Relaxed structures: NaICl2

Biaxial strain was applied to NaICl2 in the (001) plane. Positive strain is tensile. Indices refer to the conventional cell of the ordered crystal (C2/c). The atoms and the rest of the lattice relaxed, so that the only stress is the imposed one.

NaICl2 (C2/c), relaxed in HSE06 (our DFT code):
{"group": "C2/c", "cell": {"a": 15.124, "b": 4.311, "c": 8.158, "beta": 105.07}, "sites": [["Cl", "8f", 0.1603, 0.2169, 0.1303], ["I", "4a", 0, 0, 0], ["Na", "4d", 0.25, 0.25, 0.5]]}

NaICl2 (C2/c), relaxed in WC (GPAW):
{"group": "C2/c", "cell": {"a": 14.618, "b": 4.194, "c": 8.086, "beta": 102.69}, "sites": [["Cl", "8f", 0.1609, 0.2311, 0.1419], ["I", "4a", 0, 0, 0], ["Na", "4d", 0.25, 0.25, 0.5]]}

NaICl2 (C2/c), relaxed in MS-B86bl (VASP):
{"group": "C2/c", "cell": {"a": 15.371, "b": 4.534, "c": 8.553, "beta": 106.26}, "sites": [["Cl", "8f", 0.1614, 0.2028, 0.6251], ["I", "4a", 0, 0, 0], ["Na", "4c", 0.25, 0.25, 0]]}

NaICl2 (C2/c), relaxed in PBE0 (our DFT code):
{"group": "C2/c", "cell": {"a": 15.129, "b": 4.301, "c": 8.146, "beta": 105.06}, "sites": [["Cl", "8f", 0.1602, 0.2176, 0.1303], ["I", "4a", 0, 0, 0], ["Na", "4d", 0.25, 0.25, 0.5]]}

NaICl2 (C2/c), -1% biaxial strain in the (001) plane, relaxed in HSE06 (our DFT code):
{"group": "C2/c", "cell": {"a": 14.968, "b": 4.266, "c": 8.181, "beta": 104.0}, "sites": [["Cl", "8f", 0.1599, 0.2198, 0.1333], ["I", "4a", 0, 0, 0], ["Na", "4d", 0.25, 0.25, 0.5]]}

NaICl2 (C2/c), -1% biaxial strain in the (001) plane, relaxed in PBEsol (our DFT code):
{"group": "C2/c", "cell": {"a": 14.439, "b": 4.139, "c": 8.089, "beta": 101.66}, "sites": [["Cl", "8f", 0.1601, 0.2333, 0.1447], ["I", "4a", 0, 0, 0], ["Na", "4d", 0.25, 0.25, 0.5]]}

NaICl2 (C2/c), -1% biaxial strain in the (001) plane, relaxed in r2SCAN (our DFT code):
{"group": "C2/c", "cell": {"a": 14.603, "b": 4.158, "c": 8.1, "beta": 101.29}, "sites": [["Cl", "8f", 0.1595, 0.2312, 0.1436], ["I", "4a", 0, 0, 0], ["Na", "4d", 0.25, 0.25, 0.5]]}

NaICl2 (C2/c), -1% biaxial strain in the (001) plane, relaxed in WC (GPAW):
{"group": "C2/c", "cell": {"a": 14.475, "b": 4.153, "c": 8.117, "beta": 101.85}, "sites": [["Cl", "8f", 0.1605, 0.2334, 0.1447], ["I", "4a", 0, 0, 0], ["Na", "4d", 0.25, 0.25, 0.5]]}

NaICl2 (C2/c), -1% biaxial strain in the (001) plane, relaxed in MS-B86bl (VASP):
{"group": "C2/c", "cell": {"a": 15.217, "b": 4.495, "c": 8.573, "beta": 105.15}, "sites": [["Cl", "8f", 0.161, 0.2054, 0.1274], ["I", "4a", 0, 0, 0], ["Na", "4d", 0.25, 0.25, 0.5]]}

NaICl2 (C2/c), -1% biaxial strain in the (001) plane, relaxed in PBE0 (our DFT code):
{"group": "C2/c", "cell": {"a": 14.979, "b": 4.257, "c": 8.168, "beta": 103.99}, "sites": [["Cl", "8f", 0.1598, 0.2202, 0.1334], ["I", "4a", 0, 0, 0], ["Na", "4d", 0.25, 0.25, 0.5]]}

NaICl2 (C2/c), +1% biaxial strain in the (001) plane, relaxed in HSE06 (our DFT code):
{"group": "C2/c", "cell": {"a": 15.281, "b": 4.352, "c": 8.14, "beta": 106.24}, "sites": [["Cl", "8f", 0.1607, 0.2143, 0.627], ["I", "4a", 0, 0, 0], ["Na", "4c", 0.25, 0.25, 0]]}

NaICl2 (C2/c), +1% biaxial strain in the (001) plane, relaxed in PBEsol (our DFT code):
{"group": "C2/c", "cell": {"a": 14.73, "b": 4.223, "c": 8.031, "beta": 103.37}, "sites": [["Cl", "8f", 0.1608, 0.2284, 0.1391], ["I", "4a", 0, 0, 0], ["Na", "4d", 0.25, 0.25, 0.5]]}

NaICl2 (C2/c), +1% biaxial strain in the (001) plane, relaxed in r2SCAN (our DFT code):
{"group": "C2/c", "cell": {"a": 14.896, "b": 4.242, "c": 8.04, "beta": 102.96}, "sites": [["Cl", "8f", 0.1601, 0.2265, 0.1383], ["I", "4a", 0, 0, 0], ["Na", "4d", 0.25, 0.25, 0.5]]}

NaICl2 (C2/c), +1% biaxial strain in the (001) plane, relaxed in WC (GPAW):
{"group": "C2/c", "cell": {"a": 14.769, "b": 4.237, "c": 8.061, "beta": 103.62}, "sites": [["Cl", "8f", 0.1613, 0.2285, 0.1389], ["I", "4a", 0, 0, 0], ["Na", "4d", 0.25, 0.25, 0.5]]}

NaICl2 (C2/c), +1% biaxial strain in the (001) plane, relaxed in MS-B86bl (VASP):
{"group": "C2/c", "cell": {"a": 15.546, "b": 4.586, "c": 8.491, "beta": 107.71}, "sites": [["Cl", "8f", 0.1617, 0.2001, 0.6223], ["I", "4a", 0, 0, 0], ["Na", "4c", 0.25, 0.25, 0]]}

NaICl2 (C2/c), +1% biaxial strain in the (001) plane, relaxed in PBE0 (our DFT code):
{"group": "C2/c", "cell": {"a": 15.292, "b": 4.343, "c": 8.128, "beta": 106.28}, "sites": [["Cl", "8f", 0.1606, 0.215, 0.6268], ["I", "4a", 0, 0, 0], ["Na", "4c", 0.25, 0.25, 0]]}

NaICl2 (C2/c), +2% biaxial strain in the (001) plane, relaxed in HSE06 (our DFT code):
{"group": "C2/c", "cell": {"a": 15.442, "b": 4.395, "c": 8.127, "beta": 107.63}, "sites": [["Cl", "8f", 0.1611, 0.2121, 0.623], ["I", "4a", 0, 0, 0], ["Na", "4c", 0.25, 0.25, 0]]}

NaICl2 (C2/c), +2% biaxial strain in the (001) plane, relaxed in PBEsol (our DFT code):
{"group": "C2/c", "cell": {"a": 14.877, "b": 4.265, "c": 8.012, "beta": 104.4}, "sites": [["Cl", "8f", 0.1612, 0.226, 0.1359], ["I", "4a", 0, 0, 0], ["Na", "4d", 0.25, 0.25, 0.5]]}

NaICl2 (C2/c), +2% biaxial strain in the (001) plane, relaxed in r2SCAN (our DFT code):
{"group": "C2/c", "cell": {"a": 15.044, "b": 4.284, "c": 8.021, "beta": 103.95}, "sites": [["Cl", "8f", 0.1605, 0.2241, 0.1353], ["I", "4a", 0, 0, 0], ["Na", "4d", 0.25, 0.25, 0.5]]}

NaICl2 (C2/c), +2% biaxial strain in the (001) plane, relaxed in WC (GPAW):
{"group": "C2/c", "cell": {"a": 14.916, "b": 4.279, "c": 8.044, "beta": 104.64}, "sites": [["Cl", "8f", 0.1617, 0.2259, 0.1358], ["I", "4a", 0, 0, 0], ["Na", "4d", 0.25, 0.25, 0.5]]}

NaICl2 (C2/c), +2% biaxial strain in the (001) plane, relaxed in MS-B86bl (VASP):
{"group": "C2/c", "cell": {"a": 15.715, "b": 4.631, "c": 8.454, "beta": 109.12}, "sites": [["Cl", "8f", 0.1621, 0.1971, 0.619], ["I", "4a", 0, 0, 0], ["Na", "4c", 0.25, 0.25, 0]]}

NaICl2 (C2/c), +2% biaxial strain in the (001) plane, relaxed in PBE0 (our DFT code):
{"group": "C2/c", "cell": {"a": 15.454, "b": 4.386, "c": 8.114, "beta": 107.68}, "sites": [["Cl", "8f", 0.161, 0.2127, 0.6228], ["I", "4a", 0, 0, 0], ["Na", "4c", 0.25, 0.25, 0]]}

NaICl2 (C2/c), +2% biaxial strain in the (001) plane, other dimensions held, relaxed in HSE06 (our DFT code):
{"group": "C2/c", "cell": {"a": 15.426, "b": 4.395, "c": 8.167, "beta": 105.33}, "sites": [["Cl", "8f", 0.1595, 0.2044, 0.1265], ["I", "4a", 0, 0, 0], ["Na", "4d", 0.25, 0.25, 0.5]]}

NaICl2 (C2/c), +2% biaxial strain in the (001) plane, other dimensions held, relaxed in PBEsol (our DFT code):
{"group": "C2/c", "cell": {"a": 14.876, "b": 4.265, "c": 8.065, "beta": 102.71}, "sites": [["Cl", "8f", 0.1598, 0.2203, 0.1374], ["I", "4a", 0, 0, 0], ["Na", "4d", 0.25, 0.25, 0.5]]}

NaICl2 (C2/c), +2% biaxial strain in the (001) plane, other dimensions held, relaxed in r2SCAN (our DFT code):
{"group": "C2/c", "cell": {"a": 15.045, "b": 4.284, "c": 8.073, "beta": 102.32}, "sites": [["Cl", "8f", 0.1592, 0.2189, 0.1365], ["I", "4a", 0, 0, 0], ["Na", "4d", 0.25, 0.25, 0.5]]}

NaICl2 (C2/c), +2% biaxial strain in the (001) plane, other dimensions held, relaxed in WC (GPAW):
{"group": "C2/c", "cell": {"a": 14.914, "b": 4.279, "c": 8.094, "beta": 102.94}, "sites": [["Cl", "8f", 0.1602, 0.2203, 0.1371], ["I", "4a", 0, 0, 0], ["Na", "4d", 0.25, 0.25, 0.5]]}

NaICl2 (C2/c), +2% biaxial strain in the (001) plane, other dimensions held, relaxed in MS-B86bl (VASP):
{"group": "C2/c", "cell": {"a": 15.688, "b": 4.631, "c": 8.56, "beta": 106.59}, "sites": [["Cl", "8f", 0.1605, 0.1884, 0.622], ["I", "4a", 0, 0, 0], ["Na", "4c", 0.25, 0.25, 0]]}

NaICl2 (C2/c), +2% biaxial strain in the (001) plane, other dimensions held, relaxed in PBE0 (our DFT code):
{"group": "C2/c", "cell": {"a": 15.437, "b": 4.386, "c": 8.155, "beta": 105.33}, "sites": [["Cl", "8f", 0.1594, 0.2051, 0.6264], ["I", "4a", 0, 0, 0], ["Na", "4c", 0.25, 0.25, 0]]}
